Relaxed structures from a DFT study of Zn on Sr's site in SrTiO3 (Pm-3m)

They can include metastable forms and reference structures, such as a clean host or a free molecule. Learned potentials proposed many of the starting structures, and made any amorphous part.

A periodic cell (36 O, 11 Sr, 12 Ti and 1 Zn atoms, charge +2), relaxed in HSE06:
60
Lattice="3.9067 7.8133 3.9067 3.9067 3.9067 -7.8133 -3.9067 7.8133 -3.9067" pbc="T T T"
O 0.652 12.437 -10.123
Ti 1.913 9.646 -9.778
O 1.948 7.813 -9.608
O 0.039 9.758 -9.649
O 1.853 13.593 -7.867
O 2.082 9.88 -7.817
Sr 3.914 11.746 -7.804
Sr 3.889 15.684 -7.775
O 2.154 5.631 -7.744
Sr -0.031 11.687 -7.738
O 2.176 7.764 -5.991
O 2 15.66 -6.004
O 0.065 9.686 -5.938
Ti 1.932 9.781 -5.907
Ti 5.804 9.849 -5.88
O 3.958 13.655 -5.86
Ti 1.758 5.909 -5.819
O 0.007 5.991 -5.828
O -1.989 7.822 -5.78
Ti -2.036 9.74 -5.765
O 1.926 11.737 -5.802
Ti 1.916 13.696 -5.84
O 1.929 3.938 -5.713
O 5.654 7.81 -5.739
O 3.95 9.889 -5.745
O 2.119 5.984 -3.964
Sr 0.038 11.772 -3.978
Sr 0.002 3.897 -3.894
Sr -0.04 7.878 -3.904
O 1.906 9.691 -3.902
O -1.804 9.989 -3.926
O 6.066 10.042 -3.914
Sr 3.819 11.755 -3.918
O 2 13.782 -3.936
Sr 3.826 15.646 -3.907
O 1.926 17.488 -3.92
Sr 3.868 7.881 -3.834
Zn 7.067 11.718 -3.6
O 1.989 3.967 -2.07
O -0.011 5.942 -2.059
O -1.991 7.86 -2.137
O 2.042 11.731 -2.062
O -0.01 13.534 -2.068
O 0.037 2.072 -1.963
Ti 1.936 5.884 -1.957
O 3.935 9.743 -2.018
Ti 2.017 9.817 -1.993
O 3.921 5.93 -1.888
O 1.938 7.855 -1.871
O 0.005 9.847 -1.871
Ti 5.869 9.764 -1.86
Ti -1.802 9.919 -1.93
Ti 1.793 13.717 -1.89
Sr 0.01 3.956 -0.071
O 1.876 5.797 -0.003
Sr 3.899 7.824 0.003
O 2.015 9.898 0.025
O 1.913 13.506 -0.008
O 2.023 7.834 1.792
Ti 1.956 9.733 1.9

A periodic cell (36 O, 11 Sr, 12 Ti and 1 Zn atoms), relaxed in HSE06:
60
Lattice="3.9067 7.8133 3.9067 3.9067 3.9067 -7.8133 -3.9067 7.8133 -3.9067" pbc="T T T"
O 2.057 11.686 -9.659
O 0.034 9.71 -9.633
Sr -0.019 11.709 -7.857
Sr 3.887 7.856 -7.822
O 2.083 9.662 -7.803
O 1.796 13.742 -7.843
O 3.949 5.698 -6.211
O 0.054 9.726 -5.983
O 1.945 11.705 -5.95
O 3.932 13.61 -6.014
Ti 1.923 9.805 -5.928
Ti 1.889 13.696 -5.883
Ti 5.783 13.747 -5.922
Ti 1.881 5.928 -5.811
Ti -1.985 9.731 -5.826
O 3.959 9.838 -5.769
Ti 5.839 9.792 -5.79
O 0.022 13.686 -5.752
O 1.994 15.589 -5.75
O 0.053 5.854 -5.733
O 2.057 7.794 -5.739
O 6.038 11.686 -5.523
O 1.846 2.072 -3.898
O 2.121 5.724 -3.947
O -1.982 5.897 -3.906
Sr -0.015 7.819 -3.902
Sr 3.89 7.839 -3.879
O 5.921 9.51 -3.898
O -1.675 9.705 -3.918
O 1.884 9.853 -3.887
Sr -0.004 11.717 -3.924
Sr 3.856 11.747 -3.908
Zn 7.171 12.365 -3.913
O 2.073 13.564 -3.903
O 5.705 13.821 -3.911
Sr 3.869 15.642 -3.923
O 5.933 11.682 -2.216
O 1.961 7.801 -2.069
O 0.036 13.564 -2.07
O 2.014 15.604 -2.086
O 0.047 5.825 -2.047
Ti -2.023 5.941 -2.041
Ti -1.983 9.776 -2.03
Ti 1.94 9.771 -2.002
O 3.945 9.752 -2.032
Ti 5.856 9.792 -1.991
Ti 1.868 13.694 -1.953
Ti 1.916 5.847 -1.905
O 1.99 3.905 -1.848
O 0.034 9.784 -1.811
O 2.019 11.694 -1.844
O 0.054 1.898 -1.683
O 1.892 6.007 0.018
Sr -0.029 7.818 -0.04
Sr 3.913 7.813 0.015
O 2.116 9.598 0.048
Sr -0.021 11.724 -0.042
Sr 3.881 11.732 -0.007
O 1.908 3.872 1.839
O 1.989 11.679 1.833

A periodic cell (36 O, 11 Sr, 12 Ti and 1 Zn atoms, charge +1, net moment 1 μB), relaxed in HSE06:
60
Lattice="3.9067 7.8133 3.9067 3.9067 3.9067 -7.8133 -3.9067 7.8133 -3.9067" pbc="T T T"
O 0.035 9.684 -9.633
O 2.047 11.692 -9.641
O 2.069 9.673 -7.795
Sr -0.029 11.702 -7.838
O 1.778 13.741 -7.835
O 3.862 5.602 -6.202
O 5.717 7.735 -5.964
O 0.05 9.727 -5.961
O 3.911 13.657 -6.03
Ti 1.932 9.79 -5.923
O 1.946 11.721 -5.942
Ti 1.883 13.638 -5.873
Ti 5.764 13.774 -5.918
O 0.039 5.802 -5.753
Ti 1.864 5.94 -5.81
O 2.07 7.797 -5.753
Ti -1.973 9.734 -5.792
Ti 5.83 9.789 -5.77
O 3.94 9.85 -5.765
O 0.018 13.682 -5.759
O 1.95 15.628 -5.742
O 5.991 11.689 -5.571
Zn 7.17 12.36 -4.008
O 1.86 2.089 -3.919
Sr -0.027 3.919 -3.883
O 2.093 5.742 -3.944
O -1.983 5.915 -3.905
Sr -0.002 7.812 -3.895
Sr 3.901 7.842 -3.875
O 5.921 9.53 -3.9
O -1.71 9.693 -3.91
O 1.88 9.85 -3.879
Sr -0.011 11.72 -3.919
Sr 3.851 11.76 -3.924
O 2.057 13.576 -3.915
O 5.679 13.842 -3.938
Sr 3.87 15.634 -3.899
O 6.098 11.765 -2.252
O 0.014 13.554 -2.062
O 2.015 15.603 -2.089
O 0.045 5.848 -2.036
Ti -2.004 5.945 -2.031
O 1.992 7.825 -2.046
Ti -1.855 9.76 -1.973
Ti 2.009 9.795 -1.996
O 3.968 9.868 -2.044
O 1.973 3.899 -1.856
Ti 1.923 5.857 -1.902
Ti 5.897 9.673 -1.941
Ti 1.858 13.701 -1.944
O 0.002 9.792 -1.806
O 1.975 11.699 -1.842
O 0.043 1.875 -1.689
Sr -0.018 3.966 -0.034
O 1.89 5.975 0.017
Sr 0.006 7.8 -0.019
O 2.112 9.629 0.033
Sr 0.006 11.749 -0.032
Sr 3.888 7.799 0.06
O 2.008 11.698 1.824

A periodic cell (36 O, 11 Sr, 12 Ti and 1 Zn atoms, charge -2), relaxed in HSE06:
60
Lattice="3.9067 7.8133 3.9067 3.9067 3.9067 -7.8133 -3.9067 7.8133 -3.9067" pbc="T T T"
O 1.889 5.929 -7.81
Sr 0.004 7.817 -7.819
O 1.962 9.758 -7.829
Sr -0.011 11.721 -7.831
O 1.958 13.724 -7.806
Ti 1.965 5.845 -5.892
O 0.011 5.87 -5.864
O 1.941 7.822 -5.86
Ti -1.98 9.743 -5.852
O 0.014 9.789 -5.893
Ti 1.953 9.765 -5.883
O 3.902 9.762 -5.87
O 1.97 11.725 -5.896
Ti 1.958 13.683 -5.862
O 3.909 13.697 -5.878
O 3.91 5.924 -5.795
O 1.935 15.621 -5.825
O 3.883 17.504 -5.774
O 1.94 1.964 -3.903
Sr 0.002 3.907 -3.905
O 1.942 5.881 -3.898
Zn -3.897 7.798 -3.899
Sr -0.013 7.813 -3.92
Sr 3.893 7.814 -3.907
O 5.781 9.689 -3.9
O -1.866 9.828 -3.91
O 1.949 9.771 -3.917
Sr 0.006 11.721 -3.926
Sr 3.936 11.714 -3.91
O 1.99 13.64 -3.931
O 0.011 2.024 -2.011
O 1.962 3.916 -1.967
Ti -1.995 5.879 -1.997
O -0.007 5.852 -1.965
Ti 1.935 5.854 -1.961
Ti -1.963 9.754 -1.965
Ti 1.953 9.772 -1.956
O 1.998 11.714 -1.98
O 0.012 13.598 -2.049
O 2.036 15.625 -2.041
O 3.903 5.864 -1.948
O -1.853 7.843 -1.86
O 1.928 7.82 -1.944
O 3.89 9.736 -1.94
O 0.014 9.818 -1.938
Ti 5.867 9.771 -1.946
O 5.777 11.719 -1.879
Ti 1.967 13.671 -1.949
Sr -0.004 3.897 -0.008
O 1.936 5.859 -0.01
Sr 0.001 7.798 -0.005
Sr 3.913 7.804 0.021
O 1.96 9.789 -0.003
Sr 0 11.731 -0.005
O 2.035 13.594 -0.034
O 1.953 3.923 1.942
O 1.88 7.829 1.874
O 1.946 11.738 1.939
Ti 1.984 5.859 1.978
Ti 1.961 9.746 1.954

A periodic cell (36 O, 11 Sr, 12 Ti and 1 Zn atoms, charge -1, net moment 1 μB), relaxed in HSE06:
60
Lattice="3.9067 7.8133 3.9067 3.9067 3.9067 -7.8133 -3.9067 7.8133 -3.9067" pbc="T T T"
O -0.001 9.747 -9.73
O 1.968 9.753 -7.82
Sr -0.006 11.718 -7.835
O 1.948 13.701 -7.816
O 0.002 5.87 -5.854
Ti 1.959 5.851 -5.881
O 1.952 7.815 -5.854
Ti -1.967 9.752 -5.857
O 0.008 9.777 -5.883
Ti 1.954 9.765 -5.871
O 3.905 9.765 -5.858
O 1.962 11.724 -5.884
Ti 1.956 13.681 -5.864
O 3.911 13.685 -5.878
O 3.907 5.882 -5.842
O 1.956 15.63 -5.845
O 1.946 1.965 -3.911
O 1.959 5.869 -3.906
Sr -0.017 7.809 -3.917
Sr 3.905 7.813 -3.911
O 5.835 9.733 -3.91
O -1.903 9.789 -3.913
O 1.945 9.776 -3.911
Sr 0.002 11.718 -3.914
Sr 3.925 11.721 -3.908
Zn 7.797 11.734 -3.911
O 1.973 13.655 -3.917
O 5.819 13.711 -3.907
Sr 3.907 15.627 -3.913
O 0.006 1.988 -1.978
O 1.966 3.91 -1.961
O 0.001 5.848 -1.966
Ti -1.967 5.864 -1.971
Ti 1.947 5.855 -1.959
O 1.938 7.819 -1.953
Ti -1.965 9.75 -1.97
Ti 1.952 9.771 -1.957
O 3.904 9.75 -1.96
Ti 5.871 9.78 -1.961
O 1.976 11.724 -1.957
O 0.004 13.64 -2.005
O 1.992 15.629 -2.008
O 3.909 5.868 -1.948
O -1.894 7.82 -1.901
O 0.005 9.794 -1.943
O 5.816 11.722 -1.925
Ti 1.949 13.683 -1.945
Sr 0.002 3.892 -0.004
O 1.941 5.861 -0.008
Sr 0.002 7.808 -0.004
Sr 3.911 7.813 0.012
O 1.965 9.778 -0.001
Sr -0.002 11.731 -0.007
Sr 3.906 11.719 -0.005
O 1.979 13.653 -0.009
O 1.947 3.911 1.939
O 1.915 7.817 1.911
O 1.953 11.726 1.945
Ti 1.969 5.858 1.962
Ti 1.962 9.748 1.955

A periodic cell (36 O, 11 Sr, 12 Ti and 1 Zn atoms, charge +2), relaxed in DD-RSH-CAM:
60
Lattice="3.9067 7.8133 3.9067 3.9067 3.9067 -7.8133 -3.9067 7.8133 -3.9067" pbc="T T T"
O 0.678 12.449 -10.099
Ti 1.909 9.646 -9.777
O 0.034 9.754 -9.668
O 1.951 7.814 -9.632
O 1.888 13.62 -7.87
O 2.068 9.862 -7.821
Sr 3.92 11.738 -7.798
Sr 3.898 15.689 -7.77
O 2.141 5.644 -7.731
Sr -0.032 11.685 -7.74
O 2.147 7.759 -5.974
O 1.996 15.661 -5.985
O 0.068 9.699 -5.929
Ti 1.933 9.785 -5.909
Ti 5.81 9.85 -5.874
O 3.958 13.664 -5.854
Ti 1.736 5.909 -5.82
O -0.002 5.972 -5.838
O -1.981 7.823 -5.804
O 5.682 7.804 -5.758
Ti -2.036 9.742 -5.768
O 3.951 9.876 -5.772
O 1.933 11.738 -5.818
Ti 1.915 13.695 -5.84
O 1.932 3.942 -5.728
O 2.092 5.967 -3.967
Sr 0.037 11.782 -3.986
Sr -0.001 3.885 -3.886
Sr -0.042 7.879 -3.907
O 1.924 9.712 -3.905
O -1.796 9.978 -3.928
O 6.042 10.026 -3.911
Sr 3.802 11.749 -3.931
O 1.986 13.766 -3.938
Sr 3.817 15.654 -3.904
O 1.932 17.503 -3.923
Sr 3.866 7.885 -3.838
Zn 7.052 11.721 -3.577
O 1.982 3.971 -2.058
O -1.979 7.866 -2.116
O -0.006 13.551 -2.056
O 0.037 2.06 -1.968
O -0.015 5.936 -2.044
Ti 1.938 5.887 -1.955
Ti 2.013 9.81 -1.99
O 3.933 9.751 -2.005
O 2.03 11.726 -2.045
O 3.921 5.924 -1.91
O 1.948 7.852 -1.89
O 0.016 9.841 -1.885
Ti 5.867 9.764 -1.863
Ti -1.782 9.917 -1.937
Ti 1.803 13.715 -1.888
Sr 0.005 3.958 -0.07
O 1.891 5.815 -0.005
Sr 3.896 7.818 0.004
O 2.012 9.874 0.026
O 1.92 13.52 -0.005
O 2.019 7.837 1.815
Ti 1.961 9.735 1.906

A periodic cell (36 O, 11 Sr, 12 Ti and 1 Zn atoms), relaxed in DD-RSH-CAM:
60
Lattice="3.9067 7.8133 3.9067 3.9067 3.9067 -7.8133 -3.9067 7.8133 -3.9067" pbc="T T T"
O 0.034 9.708 -9.646
Sr -0.019 11.707 -7.854
Sr 3.89 7.861 -7.823
O 2.066 9.675 -7.802
O 1.812 13.73 -7.841
O 3.945 5.715 -6.185
O 0.051 9.732 -5.969
O 3.931 13.62 -6
Ti 1.931 9.801 -5.916
O 1.949 11.706 -5.939
Ti 1.898 13.69 -5.881
Ti 5.788 13.743 -5.918
O 0.05 5.851 -5.751
Ti 1.885 5.924 -5.814
O 2.041 7.794 -5.752
Ti -1.976 9.734 -5.827
O 3.956 9.826 -5.784
Ti 5.85 9.786 -5.796
O 0.02 13.682 -5.767
O 1.987 15.591 -5.765
O 6.018 11.688 -5.549
O 1.856 2.062 -3.9
O 2.101 5.735 -3.946
O -1.965 5.881 -3.906
Sr -0.02 7.821 -3.9
Sr 3.897 7.839 -3.881
O 5.911 9.53 -3.9
O -1.697 9.714 -3.917
O 1.895 9.84 -3.89
Sr -0.003 11.717 -3.919
Sr 3.854 11.744 -3.908
Zn 7.172 12.367 -3.916
O 2.058 13.577 -3.905
O 5.718 13.809 -3.912
Sr 3.869 15.643 -3.922
O 5.936 11.685 -2.207
O 1.962 7.801 -2.057
O 0.036 13.573 -2.057
O 2.016 15.605 -2.075
O 0.045 5.83 -2.032
Ti -2.013 5.931 -2.032
Ti -1.977 9.768 -2.024
Ti 1.948 9.769 -1.998
O 3.942 9.757 -2.024
Ti 5.864 9.786 -1.992
O 1.982 3.904 -1.859
Ti 1.926 5.848 -1.907
O -1.858 7.779 -1.858
O 2.01 11.695 -1.861
Ti 1.878 13.695 -1.946
O 0.035 9.778 -1.827
O 0.051 1.891 -1.695
O 1.903 5.994 0.017
Sr -0.031 7.814 -0.043
Sr 3.916 7.817 0.014
O 2.101 9.616 0.045
Sr -0.024 11.727 -0.046
Sr 3.881 11.735 -0.007
O 1.987 11.681 1.847
O 1.916 3.872 1.852

A periodic cell (36 O, 11 Sr, 12 Ti and 1 Zn atoms, charge -1, net moment 1 μB), relaxed in DD-RSH-CAM:
60
Lattice="3.9067 7.8133 3.9067 3.9067 3.9067 -7.8133 -3.9067 7.8133 -3.9067" pbc="T T T"
O -0.001 9.747 -9.73
O 1.968 9.753 -7.82
Sr -0.006 11.718 -7.835
O 1.948 13.701 -7.816
O 0.002 5.87 -5.854
Ti 1.959 5.851 -5.881
O 1.952 7.815 -5.854
Ti -1.967 9.752 -5.857
O 0.008 9.777 -5.883
Ti 1.954 9.765 -5.871
O 3.905 9.765 -5.858
O 1.962 11.724 -5.884
Ti 1.956 13.681 -5.864
O 3.911 13.685 -5.878
O 3.907 5.882 -5.842
O 1.956 15.63 -5.845
O 1.946 1.965 -3.911
O 1.959 5.869 -3.906
Sr -0.017 7.809 -3.917
Sr 3.905 7.813 -3.911
O 5.835 9.733 -3.91
O -1.903 9.789 -3.913
O 1.945 9.776 -3.911
Sr 0.002 11.718 -3.914
Sr 3.925 11.721 -3.908
Zn 7.797 11.734 -3.911
O 1.973 13.655 -3.917
O 5.819 13.711 -3.907
Sr 3.907 15.627 -3.913
O 0.006 1.988 -1.978
O 1.966 3.91 -1.961
O 0.001 5.848 -1.966
Ti -1.967 5.864 -1.971
Ti 1.947 5.855 -1.959
O 1.938 7.819 -1.953
Ti -1.965 9.75 -1.97
Ti 1.952 9.771 -1.957
O 3.904 9.75 -1.96
Ti 5.871 9.78 -1.961
O 1.976 11.724 -1.957
O 0.004 13.64 -2.005
O 1.992 15.629 -2.008
O 3.909 5.868 -1.948
O -1.894 7.82 -1.901
O 0.005 9.794 -1.943
O 5.816 11.722 -1.925
Ti 1.949 13.683 -1.945
Sr 0.002 3.892 -0.004
O 1.941 5.861 -0.008
Sr 0.002 7.808 -0.004
Sr 3.911 7.813 0.012
O 1.965 9.778 -0.001
Sr -0.002 11.731 -0.007
Sr 3.906 11.719 -0.005
O 1.979 13.653 -0.009
O 1.947 3.911 1.939
O 1.915 7.817 1.911
O 1.953 11.726 1.945
Ti 1.969 5.858 1.962
Ti 1.962 9.748 1.955

A periodic cell (36 O, 11 Sr, 12 Ti and 1 Zn atoms, charge -2), relaxed in DD-RSH-CAM:
60
Lattice="3.9067 7.8133 3.9067 3.9067 3.9067 -7.8133 -3.9067 7.8133 -3.9067" pbc="T T T"
O 1.888 5.934 -7.811
Sr 0.004 7.815 -7.814
O 1.967 9.757 -7.828
Sr -0.012 11.72 -7.829
O 1.962 13.722 -7.808
Ti 1.965 5.842 -5.892
O 0.011 5.868 -5.868
O 1.941 7.82 -5.853
Ti -1.979 9.743 -5.852
O 0.013 9.793 -5.893
Ti 1.953 9.762 -5.884
O 3.902 9.76 -5.872
O 1.964 11.725 -5.891
Ti 1.961 13.685 -5.862
O 3.909 13.701 -5.881
O 3.908 5.931 -5.789
O 1.93 15.623 -5.821
O 3.886 17.499 -5.771
Sr 0.004 3.906 -3.908
O 1.942 5.885 -3.899
Zn -3.894 7.793 -3.898
Sr -0.013 7.81 -3.925
Sr 3.904 7.814 -3.914
O 5.78 9.687 -3.901
O -1.865 9.834 -3.912
O 1.948 9.769 -3.916
Sr -0.004 11.72 -3.919
Sr 3.933 11.714 -3.911
O 1.986 13.64 -3.929
O 0.013 13.596 -2.051
O 0.01 2.028 -2.015
O -1.961 3.927 -1.967
O 1.967 3.916 -1.972
Ti -1.991 5.875 -1.993
O -0.006 5.852 -1.959
Ti 1.934 5.851 -1.96
O 3.905 5.864 -1.951
O 1.93 7.82 -1.951
Ti -1.963 9.755 -1.966
Ti 1.955 9.775 -1.953
O 1.997 11.717 -1.986
O 2.034 15.626 -2.043
O -1.851 7.843 -1.858
O 3.893 9.734 -1.94
O 0.014 9.815 -1.939
Ti 5.865 9.771 -1.946
O 5.779 11.718 -1.878
Ti 1.968 13.672 -1.949
Sr -0.001 3.902 -0.007
O 1.934 5.857 -0.01
Sr 0.004 7.796 -0.002
Sr 3.905 7.807 0.017
O 1.952 9.795 -0.003
O 5.847 9.774 0.003
Sr -0.004 11.724 -0.008
O 2.039 13.589 -0.03
O 1.952 3.925 1.943
O 1.878 7.832 1.873
Ti 1.984 5.857 1.976
Ti 1.96 9.75 1.953

A periodic cell (36 O, 11 Sr, 12 Ti and 1 Zn atoms, charge +1, net moment 1 μB), relaxed in DD-RSH-CAM:
60
Lattice="3.9067 7.8133 3.9067 3.9067 3.9067 -7.8133 -3.9067 7.8133 -3.9067" pbc="T T T"
Ti 1.891 9.861 -9.828
O 0.041 9.627 -9.66
O 1.942 11.719 -9.666
O 2.058 9.696 -7.798
Sr -0.039 11.693 -7.798
Sr 3.904 11.697 -7.797
O 1.875 13.737 -7.823
O 2.273 3.956 -6.194
O 3.954 5.881 -6.034
O 0.048 9.771 -5.973
O 3.928 13.722 -5.991
Ti 1.918 9.774 -5.917
O 2.002 11.728 -5.919
Ti 1.889 13.663 -5.861
Ti 5.771 13.782 -5.923
O 0.031 5.759 -5.78
Ti 1.833 5.894 -5.827
O 2.005 7.784 -5.776
O 3.93 9.767 -5.793
Ti 5.814 9.777 -5.773
O 0.018 13.618 -5.805
O 1.905 15.639 -5.775
Ti -1.979 9.739 -5.71
O 5.874 11.682 -5.664
Zn 7.039 12.199 -4.067
O 2.042 5.713 -3.964
Sr -0.03 3.939 -3.881
O -1.969 5.887 -3.901
Sr 0.017 7.805 -3.895
Sr 3.91 7.842 -3.864
O 5.919 9.568 -3.937
O -1.669 9.693 -3.907
O 1.879 9.827 -3.882
Sr -0.004 11.742 -3.919
Sr 3.817 11.745 -3.926
O 2.038 13.599 -3.918
O 5.734 13.806 -3.931
Sr 3.865 15.631 -3.903
O 3.951 9.882 -2.067
O 0.015 13.616 -2.054
O 2.059 15.596 -2.088
O 0.034 5.91 -2.025
O 2.039 7.797 -2.042
Ti 2.021 9.811 -1.992
O 1.9 3.859 -1.865
Ti 1.914 5.883 -1.897
Ti 5.892 9.733 -1.921
Ti -1.806 9.77 -1.921
O 1.939 11.694 -1.879
Ti 1.854 13.727 -1.934
O 0.041 9.728 -1.799
O 0.038 1.768 -1.648
O 5.767 9.902 -0.068
Sr -0.04 3.965 -0.048
O 1.901 5.936 -0.014
Sr 3.902 7.816 0.047
O 2.13 9.66 0.039
Sr 0.004 11.779 -0.008
O 1.895 3.822 1.856
O 2.071 11.699 1.852

A periodic cell (36 O, 12 Sr and 12 Ti atoms), relaxed in DD-RSH-CAM:
60
Lattice="3.9067 7.8133 3.9067 3.9067 3.9067 -7.8133 -3.9067 7.8133 -3.9067" pbc="T T T"
Ti 1.931 9.792 -9.779
Ti 1.955 13.698 -9.761
O 0.009 9.735 -9.729
O 1.936 11.704 -9.728
O 1.924 5.893 -7.816
Sr 3.892 7.826 -7.805
O 2.006 9.722 -7.81
Sr -0.024 11.73 -7.809
Sr 3.898 11.73 -7.816
O 1.922 13.704 -7.817
Ti 1.942 5.862 -5.857
O 3.916 5.87 -5.905
O 0.022 9.781 -5.904
Ti 1.928 9.77 -5.883
O 1.993 11.717 -5.9
Ti 1.919 13.676 -5.861
O 3.929 13.693 -5.904
Ti 5.828 13.701 -5.87
O 0.011 5.828 -5.825
O 1.945 7.806 -5.824
O 3.921 9.739 -5.818
Ti -1.985 9.788 -5.846
Ti 5.835 9.789 -5.842
O 5.851 11.705 -5.825
O 0.023 13.648 -5.822
O 1.945 15.621 -5.828
O 2.005 5.811 -3.916
O -1.985 5.891 -3.905
Sr -0.001 7.821 -3.914
Sr 3.89 7.821 -3.914
O -1.903 9.713 -3.915
O 5.912 9.714 -3.914
O 1.914 9.802 -3.9
Sr -0.018 11.73 -3.908
Sr 3.896 11.728 -3.912
Sr 7.794 11.737 -3.909
O 2.006 13.625 -3.911
Sr 3.89 15.632 -3.906
O 0.013 5.87 -2.001
O 1.984 7.798 -1.996
Ti 1.955 9.785 -1.974
O 3.911 9.78 -1.999
O -1.925 11.701 -2.003
O 5.894 11.708 -2.003
O 0.013 13.687 -2.004
Ti 1.934 13.695 -1.962
O 1.993 15.615 -2.001
O 0.023 1.925 -1.915
O 1.941 3.894 -1.921
Ti 1.925 5.879 -1.943
O 0.001 9.732 -1.909
Ti 5.848 9.772 -1.938
O 1.939 11.706 -1.913
O 1.924 5.89 -0.014
Sr 3.887 7.831 0.003
O 2 9.719 0.003
O 5.83 9.795 -0.014
Sr -0.009 11.733 -0.013
Sr 3.899 11.73 -0.008
O 1.995 11.708 1.911

A periodic cell (36 O, 11 Sr, 12 Ti and 1 Zn atoms, charge +1, net moment 1 μB), relaxed in HSE06:
60
Lattice="3.9067 7.8133 3.9067 3.9067 3.9067 -7.8133 -3.9067 7.8133 -3.9067" pbc="T T T"
Ti 1.891 9.854 -9.827
O 0.045 9.614 -9.652
O 1.937 11.713 -9.652
O 2.059 9.682 -7.796
Sr -0.032 11.704 -7.807
Sr 3.906 11.707 -7.802
O 1.849 13.749 -7.828
O 2.309 3.958 -6.21
O 3.938 5.862 -6.057
O 0.045 9.78 -5.974
O 3.926 13.729 -6.006
Ti 1.919 9.783 -5.914
O 2.008 11.725 -5.933
Ti 1.884 13.662 -5.854
Ti 5.773 13.779 -5.925
Ti 1.844 5.9 -5.825
O 1.995 7.785 -5.766
O 3.93 9.765 -5.79
Ti 5.811 9.775 -5.769
O 0.019 13.611 -5.796
O 1.89 15.64 -5.764
Ti -1.98 9.747 -5.722
O 5.869 11.686 -5.655
Zn 7.069 12.215 -4.066
O 2.047 5.704 -3.964
Sr -0.026 3.938 -3.883
O -1.968 5.901 -3.904
Sr 0.021 7.811 -3.89
Sr 3.902 7.837 -3.874
O 5.918 9.553 -3.933
O -1.673 9.685 -3.908
O 1.871 9.835 -3.879
Sr -0.004 11.742 -3.908
Sr 3.824 11.749 -3.93
O 2.044 13.586 -3.922
O 5.719 13.82 -3.932
Sr 3.869 15.627 -3.908
O 3.959 9.903 -2.071
O 0.013 13.616 -2.056
O 2.074 15.594 -2.094
O 0.037 5.92 -2.027
O 2.05 7.801 -2.046
Ti 2.021 9.818 -1.991
O 1.893 3.862 -1.853
Ti 1.914 5.884 -1.903
Ti 5.893 9.727 -1.917
Ti -1.82 9.759 -1.923
O 1.929 11.693 -1.866
O 3.939 13.554 -1.875
Ti 1.854 13.73 -1.931
O 0.032 9.727 -1.791
O 0.037 1.753 -1.642
O 5.761 9.917 -0.059
Sr -0.036 3.958 -0.037
O 1.899 5.95 -0.014
O 2.137 9.644 0.035
Sr 0.003 11.772 -0.012
Sr 3.901 7.807 0.063
O 1.88 3.823 1.843
O 2.086 11.696 1.842

A periodic cell (36 O, 11 Sr, 12 Ti and 1 Zn atoms, charge +2), relaxed in r2SCAN:
60
Lattice="3.9067 7.8133 3.9067 3.9067 3.9067 -7.8133 -3.9067 7.8133 -3.9067" pbc="T T T"
O 0.626 12.432 -10.139
Ti 1.92 9.66 -9.769
O 0.035 9.765 -9.654
O 1.943 7.804 -9.594
O 1.838 13.581 -7.868
O 2.085 9.893 -7.823
Sr 3.918 11.748 -7.793
Sr 3.902 15.684 -7.776
O 2.171 5.629 -7.747
Sr -0.023 11.683 -7.743
O 2.184 7.765 -6
O 2.006 15.657 -6.02
O 0.045 9.678 -5.94
Ti 1.94 9.78 -5.895
Ti 5.815 9.838 -5.874
O 3.946 13.648 -5.854
Ti 1.774 5.905 -5.823
O 0.003 5.996 -5.838
O -2.01 7.823 -5.764
Ti -2.024 9.751 -5.78
O 1.92 11.738 -5.79
Ti 1.919 13.698 -5.837
O 1.92 3.942 -5.712
O 5.638 7.818 -5.724
O 3.934 9.9 -5.736
O 2.129 5.984 -3.965
Sr 0.043 11.771 -3.979
Sr 0.002 3.898 -3.901
Sr -0.046 7.875 -3.913
O 1.893 9.682 -3.908
O -1.81 10.007 -3.912
O 6.068 10.044 -3.912
Sr 3.828 11.753 -3.915
O 1.999 13.799 -3.923
Sr 3.841 15.649 -3.91
O 1.932 17.473 -3.912
Sr 3.867 7.885 -3.83
Zn 7.083 11.709 -3.616
O 1.988 3.958 -2.08
O -0.016 5.951 -2.065
O -1.976 7.856 -2.145
O 2.047 11.737 -2.074
O -0.023 13.514 -2.066
O 0.028 2.075 -1.986
Ti 1.94 5.889 -1.954
O 3.939 9.746 -2.018
Ti 2.006 9.811 -1.982
O 3.913 5.933 -1.876
O 1.942 7.854 -1.856
Ti 5.872 9.768 -1.871
Ti -1.814 9.918 -1.936
O 0.006 9.853 -1.868
Ti 1.808 13.714 -1.893
Sr 0.015 3.945 -0.072
O 1.866 5.786 -0.004
Sr 3.903 7.826 0.014
O 2.007 9.908 0.012
O 1.92 13.493 -0.003
O 2.029 7.835 1.787
Ti 1.965 9.742 1.916

A periodic cell (36 O, 11 Sr, 12 Ti and 1 Zn atoms, charge +1, net moment 1 μB), relaxed in DD-RSH-CAM:
60
Lattice="3.9067 7.8133 3.9067 3.9067 3.9067 -7.8133 -3.9067 7.8133 -3.9067" pbc="T T T"
Ti 1.909 13.528 -9.758
O 1.909 7.823 -9.684
O 0.037 9.903 -9.742
O 1.966 9.825 -7.858
O 1.863 13.592 -7.858
Sr 3.93 7.725 -7.788
Sr -0.005 7.773 -7.766
Sr -0.018 11.727 -7.758
Sr 3.91 11.711 -7.779
O 3.924 5.583 -6.056
O 2.105 7.788 -5.962
O 2.031 15.663 -6.032
O -1.955 7.816 -5.856
O 0.055 9.675 -5.904
Ti 5.847 9.74 -5.857
O 3.923 13.632 -5.947
Ti 1.863 5.908 -5.763
O 0.032 5.974 -5.812
Ti -1.985 9.742 -5.781
Ti 1.926 9.779 -5.834
O 3.949 9.876 -5.771
O 1.905 11.725 -5.821
Ti 1.971 13.684 -5.84
O 1.841 3.925 -5.748
O 5.761 7.879 -5.72
O 2.034 13.757 -3.964
O 2.012 17.496 -3.975
O 2.043 5.961 -3.918
Sr -0.026 7.847 -3.888
Sr 3.87 7.802 -3.889
O 1.919 9.69 -3.933
O -1.842 9.885 -3.928
O 6.153 10.094 -3.877
Sr 0.006 11.71 -3.894
Sr 3.804 11.746 -3.894
O 5.849 13.497 -3.946
Zn 7.008 11.893 -3.492
O 0.035 13.577 -2.083
O 0.049 2.056 -1.993
O 2.075 3.913 -2.042
O 0.044 5.741 -2.003
O -1.715 7.812 -1.989
O 3.928 9.681 -2.045
O 2.051 11.725 -2.045
Ti -1.792 5.794 -1.939
Ti 2.011 5.858 -1.9
O 3.922 5.945 -1.906
O 1.882 7.806 -1.884
Ti 5.738 9.737 -1.91
Ti 1.878 9.79 -1.933
O 0.019 9.875 -1.92
Ti 1.859 13.719 -1.879
O 1.92 5.776 0.004
O 2.017 9.868 -0.036
Sr -0.015 11.708 -0.017
Sr 3.9 11.697 0.012
O 1.935 13.571 0.002
Sr 3.902 7.797 0.062
O 2.015 7.852 1.775
Ti 1.957 9.704 1.928
